Magnetic moments of K4Na5Fe3F18 (P-3m1)

The starting structure is that of K2LiAlF6 (P-3m1), with Al replaced by Fe, Li replaced by Na, and the K on one of its sites replaced by Na.

Method
VASP relaxed the atoms and the lattice in PBE+U, with PBE PAW potentials (F, Na_pv, K_sv, Fe_pv), a 520 eV cutoff, Gaussian smearing of 0.05 eV, U = 5.3 eV on Fe d and 5×5×2 k-points along the computed cell's own vectors. r2SCAN was run once at that geometry, with no U, from the same starting spins. The spins are collinear and spin–orbit coupling is left out, so no moment has an orbital part. An atom's moment is the part within a sphere round it, so the atoms' moments needn't add up to the cell's. In a test, such moments on V to Ni lay typically 0.2 to 0.4 μB from measured ordered moments. In a test, a search of spin orders like the one below ended with antiparallel spins for three in four known antiferromagnets, and with parallel ones for seven in eight ferromagnets.

Computing times, on virtual CPUs of a shared Intel Xeon server
Method | k-points | Work | Runs | Total CPU time
PBE+U (VASP) | 5×5×2 | 1 cell of 30 atoms, relaxed | 5 | 4.3 h
r2SCAN (VASP) | 5×5×2 | 1 cell of 30 atoms, fixed geometry | 1 | 2.5 h
A total includes any relaxation, mostly from another method's geometry, and further runs for band edges, spin states, other properties or references, whose cells and meshes can differ.

A machine-learned potential finds that the relaxed structure, once disturbed, distorts and gains about 29 meV per atom or more. The PBE+U formation energy is against the pure elements, each relaxed by the same method but with no U on Fe. It includes the fitted corrections of Wang et al. (2021) that the Materials Project uses: −0.462 eV for each F and −2.256 eV for each Fe. In a test on known compounds, such values lay typically 0.05 eV per atom from measured enthalpies, and over 0.18 in one case of ten. It doesn't show whether the crystal is stable against other compounds.

Results
Net spin moment of the 30-atom cell: PBE+U gives 15.00 μB, r2SCAN gives 15.00 μB
Formation energy: PBE+U gives −2.901 eV/atom
Volume: PBE+U gives 15.47 Å³ per atom

In PBE+U the state given has parallel spins, and a gap at the computed k-points. Its spins started with sizes of 5 μB on Fe. The crystal was first relaxed from a start with parallel spins, and two other patterns of signs were then tried at that geometry. The first state is the one given. The nearest other had antiparallel spins that don't cancel, with a net moment of 5.00 μB for this cell, and lay within 1 meV per atom of Fe of it, above or below. So small a difference leaves the true order open. The relaxation kept the symmetry of the atoms and their starting spins. Any distortions of under 0.02 Å were then averaged out.

Structure
The crystal is trigonal, P-3m1 (No. 164), with a = 5.912 Å, c = 15.332 Å. These and the sites are of the conventional cell, and the computed one has 30 atoms.

Element | Site | Position | Spin moment in PBE+U (μB) | Spin moment in r2SCAN (μB)
F | 6i | 0.1553, 0.3106, 0.0736 | 0.08 | 0.10
F | 6i | 0.0243, 0.5121, 0.2632 | 0.09 | 0.11
F | 6i | 0.1730, 0.3459, 0.4082 | 0.08 | 0.10
Na | 2d | 1/3, 2/3, 0.1496 | 0.00 | 0.00
Na | 1b | 0, 0, 1/2 | 0.00 | 0.00
Na | 2c | 0, 0, 0.2860 | 0.00 | 0.00
K | 2d | 2/3, 1/3, 0.4000 | 0.00 | 0.00
K | 2d | 2/3, 1/3, 0.0921 | 0.00 | 0.00
Fe | 2d | 1/3, 2/3, 0.3380 | 4.41 | 4.27
Fe | 1a | 0, 0, 0 | 4.43 | 4.29